Cu2PbGeCl6 (R-3)

Cu2PbGeCl6 was derived from Li2PbGeCl6 (R3) by replacing Li by Cu.

Our DFT code relaxed the cell in HSE06, with our DFT code's soft PAW datasets, plane waves to 420 eV, Gaussian smearing of 0.02 eV, and energies, forces and stresses corrected to twice the k-points along each axis by r2SCAN's change. A copy was also relaxed with r2SCAN (our DFT code) and the machine-learned potential MACE-MPA-0.

Computing times, on virtual CPUs of a shared Intel Xeon server
Method | k-points | One run
HSE06 (our DFT code) | 3×3×3 | 2.3 min on 1 CPU
r2SCAN (our DFT code) | 5×5×5 | 1.7 min on 1 CPU
r2SCAN+rVV10 (our DFT code) | 5×5×5 | 52 s on 1 CPU
G0W0@HSE06 (VASP) | 2×2×2 | not given
evGW@r2SCAN (VASP) | 2×2×2 | not given
MACE-MPA-0 | n/a | under 1 s on 1 CPU
One run is the wall time to compute the 10-atom cell from scratch, at fixed geometry with those k-points, plus any analysis of its bands, orbitals and charges, which differs between methods. Semilocal runs correct the energies, forces and stresses of HSE06 (our DFT code) for a coarse k-mesh, and a single run's time leaves them out.

An atom moved by 1.1 Å as the cell relaxed, so its bonds may not be those that it was built with. Spin-orbit coupling is left out of the properties listed below, though the crystal holds Pb. A review of the runs doubts the band gap and volume per atom from HSE06 (our DFT code), as the cell's symmetry or starting geometry may have kept it from a lower structure.

Band gap (eV): HSE06 gives 3.20, r2SCAN gives 2.13
Formation energy (eV/atom): HSE06 gives −0.849, r2SCAN gives −0.871, MACE-MPA-0 gives −0.845
Volume per atom (Å³): HSE06 gives 26.24, r2SCAN gives 25.57, MACE-MPA-0 gives 27.27
Bulk modulus (GPa): MACE-MPA-0 gives 31

In HSE06 the gap is direct. evGW@r2SCAN tends to overestimate gaps. The self-consistent evGW@r2SCAN in the program VASP gives a band gap of 3.37 eV. Local-orbital LDA in the program SIESTA has no result, as it relaxes the crystal to another structure.

At 0 K, HSE06 finds it unstable, with imaginary vibration at the zone centre (down to 45i cm⁻¹).

The crystal is trigonal (R-3). Its primitive cell in fractional coordinates:
a, b, c = 7.676, 7.676, 7.676 Å; α, β, γ = 52.36°, 52.36°, 52.36°
Cu 0.0567 0.0567 0.0567
Cu 0.5685 0.5685 0.5685
Cl 0.5497 0.9074 0.2421
Cl 0.9074 0.2421 0.5497
Cl 0.2421 0.5497 0.9074
Cl 0.383 0.0754 0.7177
Cl 0.0754 0.7177 0.383
Cl 0.7177 0.383 0.0754
Ge 0.3126 0.3126 0.3126
Pb 0.8126 0.8126 0.8126